Relaxed structures: MgPb2

The amount of Au in MgPb2 was varied, by putting it in place of one Mg atom in cells of 24 and 12 atoms. In each cell the atoms and the lattice relaxed.

Au substituting for Mg in MgPb2 (P-6m2), 12.5% Au, relaxed in PBEsol (VASP):
24
Lattice="6.8864 -0.0106 0.0223 -3.4523 6.015 0.0084 0.0505 0.0512 15.7765" pbc="T T T"
Pb 1.649 1.013 0.083
Pb 3.282 4.027 0.144
Pb -1.656 2.994 2.813
Pb 0.047 5.905 2.764
Pb 0.043 0.117 2.995
Pb 1.888 2.894 3.136
Au 2.026 0.341 5.349
Mg 4.814 1.109 5.369
Mg -0.016 3.956 5.391
Mg 3.595 4.176 5.421
Pb 0.046 0.151 7.761
Pb 1.784 3.042 7.78
Pb 5.184 3.024 7.954
Pb -0.002 6.031 7.979
Mg 1.72 1.102 10.376
Mg 5.208 1.071 10.437
Mg 0.065 4.039 10.416
Mg 3.424 4.129 10.37
Pb 0.025 0.088 12.9
Pb 3.441 0.056 12.887
Pb 1.786 3.072 12.927
Pb 5.171 3.08 12.913
Pb 5.176 1.098 15.732
Pb -0.047 4.087 15.7

Au substituting for Mg in MgPb2 (P-6m2), 25% Au, relaxed in PBEsol (VASP):
12
Lattice="3.4626 0 0 -1.7313 2.9987 0 0 0 31.2144" pbc="T T T"
Pb 1.731 1 0.175
Pb 0 0 3.113
Au 1.731 1 5.301
Pb 0 0 7.512
Mg 1.731 1 10.117
Pb 0 0 12.629
Pb 1.731 1 15.531
Pb 0 0 18.413
Mg 1.731 1 20.93
Pb 0 0 23.456
Mg 1.731 1 25.977
Pb 0 0 28.523
